Relaxed structures: PrRh2Si2

Films of PrRh2Si2 with (100) faces were cut to different thicknesses. Each has the bulk's composition, and bare surfaces. The in-plane lattice was held at the bulk's, and all atoms relaxed.

PrRh2Si2 (I4/mmm), spin-polarized, relaxed in PBEsol (our DFT code):
{"group": "I4/mmm", "cell": {"a": 4.049, "c": 10.018}, "sites": [["Pr", "2a", 0, 0, 0], ["Rh", "4d", 0, 0.5, 0.25], ["Si", "4e", 0, 0, 0.3772]]}

PrRh2Si2 (I4/mmm), spin-polarized, relaxed in r2SCAN (VASP):
{"group": "I4/mmm", "cell": {"a": 4.104, "c": 10.126}, "sites": [["Pr", "2a", 0, 0, 0], ["Rh", "4d", 0, 0.5, 0.25], ["Si", "4e", 0, 0, 0.3738]]}

The (100) surface of PrRh2Si2 (I4/mmm), 4.0 Å film, spin-polarized, relaxed in PBEsol (our DFT code):
10
Lattice="10.0174 0 0 0 4.0486 0 0 0 15.0243" pbc="T T F"
Si 1.284 2.024 6.4
Si 8.733 2.024 6.4
Rh 2.401 0 6.603
Rh 7.616 0 6.603
Pr 5.009 2.024 6.722
Pr 0 0 8.302
Rh 2.607 2.024 8.421
Rh 7.41 2.024 8.421
Si 3.724 0 8.624
Si 6.293 0 8.624

The (100) surface of PrRh2Si2 (I4/mmm), 6.1 Å film, spin-polarized, relaxed in PBEsol (our DFT code):
15
Lattice="10.0174 0 0 0 4.0486 0 0 0 17.0485" pbc="T T F"
Pr 5.009 2.024 6.443
Si 1.297 2.024 6.462
Si 8.721 2.024 6.462
Rh 2.46 0 6.617
Rh 7.558 0 6.617
Pr 0 0 8.524
Si 3.789 0 8.524
Si 6.229 0 8.524
Rh 2.566 2.024 8.524
Rh 7.452 2.024 8.524
Rh 2.46 0 10.432
Rh 7.558 0 10.432
Si 1.297 2.024 10.587
Pr 5.009 2.024 10.605
Si 8.721 2.024 10.587
